Monoclinic TiSn3S5Se3 from first principles

The starting structure is that of SnS2 (P-3m1), with 3/8 of the S replaced by Se and 1/4 of the Sn replaced by Ti in one ordered arrangement.

How was it computed?
VASP relaxed the cell in PBE+D3(BJ), with PBE PAW potentials (S, Ti_sv, Se, Sn_d), a 500 eV cutoff, Gaussian smearing of 0.02 eV. That geometry also served for the hybrid r2SCANh (VASP). A copy was also relaxed with the machine-learned potential MACE-MPA-0+D3(BJ).

Computing times, on virtual CPUs of a shared server
Method | k-points | One run
PBE+D3(BJ) (VASP) | 4×7×2 | 5.2 min on 1 CPU
r2SCAN (VASP) | 4×7×2 | 6.8 min on 1 CPU
r2SCANh (VASP) | 2×4×1 | 12 min on 2 CPUs
MACE-MPA-0+D3(BJ) | n/a | under 1 s on 1 CPU
One run is the wall time to compute the 12-atom cell from scratch, at fixed geometry with those k-points, plus any analysis of its bands, orbitals and charges, which differs between methods.

The r2SCANh k-mesh misses a band edge, which was reached by a step of 0.18 eV along the PBE+D3(BJ) bands. The formation energy's elemental references include the S8 molecule.

Where are the atoms?
The crystal is monoclinic (Pm). Its primitive cell in fractional coordinates:
a, b, c = 6.432, 3.66, 11.512 Å; α, β, γ = 90°, 90.79°, 90°
S 0.1708 0.5 0.1299
S 0.8442 0.5 0.3788
S 0.1485 0.5 0.6134
S 0.8291 0.5 0.8743
S 0.3219 0 0.3746
Ti 0.0078 0 0.4888
Se 0.6674 0 0.1438
Se 0.6926 0 0.6331
Se 0.3252 0 0.8577
Sn 0.9988 0 0.003
Sn 0.4979 0.5 0.0002
Sn 0.4958 0.5 0.5024

Ti has 5 S at 2.43 to 2.49 and 1 Se at 2.64 Å.

What does the calculation predict?
Method | Band gap (eV) | Formation energy (eV/atom) | Volume per atom (Å³)
PBE+D3(BJ) | 0.00 | −0.630 | 22.58
r2SCANh | 0.24 | n/a | n/a
MACE-MPA-0+D3(BJ) | n/a | −0.673 | 22.18

It has no band gap in PBE+D3(BJ).

What is known of its stability?
At 0 K, MACE-MPA-0+D3(BJ) finds it unstable, with imaginary vibration at the zone centre (down to 61i cm⁻¹).